Monoclinic Pb4Sn4S4Te3Se from first principles

This crystal was modelled from PbSnSSe (R-3m; itself made from PbSnS2 by substitution) by replacing 75% of the Se by Te in an ordered pattern.

r2SCAN: meta-GGA DFT (VASP), gave the structure
HSE06: hybrid DFT (VASP), at the r2SCAN geometry
PBEsol: plane-wave DFT (GPAW), relaxed for itself

Computing times, on virtual CPUs of a shared Intel Xeon server
Method | k-points | One run
r2SCAN (VASP) | 6×4×6 | not given
PBEsol (GPAW) | 6×4×6 | 13 min on 8 CPUs
r2SCAN+rVV10 (VASP) | 6×4×6 | not given
HSE06 (VASP) | 3×2×3 | not given
One run is the wall time to compute the 16-atom cell from scratch, at fixed geometry with those k-points, plus any analysis of its bands, orbitals and charges, which differs between methods.

Spin-orbit coupling is left out of the properties listed below, though the crystal holds Pb and Te. The formation energy's elemental references include the S8 molecule.

The crystal is monoclinic (Cm). Its primitive cell in POSCAR format:
Pb4Sn4S4Te3Se
1.0
-4.3334 0 0
0 -7.7608 0.0607
2.1667 1.1793 14.0065
S Te Se Sn Pb
4 3 1 4 4
Direct
0.1953 0.1057 0.3906
0.6915 0.5688 0.3829
0.3112 0.4826 0.6223
0.8109 0.9385 0.6217
0.0712 0.7034 0.1425
0.5677 0.194 0.1353
0.9297 0.3167 0.8594
0.4297 0.8284 0.8595
0.3654 0.0805 0.7309
0.8633 0.6234 0.7266
0.1358 0.3574 0.2716
0.6364 0.849 0.2728
0.9942 0.9858 0.9884
0.4978 0.4852 0.9955
0.2479 0.7367 0.4958
0.7521 0.2441 0.5041

At 0 K, the machine-learned potential PET-OMat-S finds no imaginary vibration in a supercell of 32 atoms.

Band gap (eV): r2SCAN gives 0.57, HSE06 gives 0.71, PBEsol gives 0.00
Formation energy (eV/atom): r2SCAN gives −0.462, PBEsol gives −0.417
Volume per atom (Å³): r2SCAN gives 29.46, PBEsol gives 27.51
Harmonic-mean electron mass (m_e): r2SCAN gives 0.169

In r2SCAN the gap is direct in this ordered cell; the conduction edge is mainly Sn p and Pb p.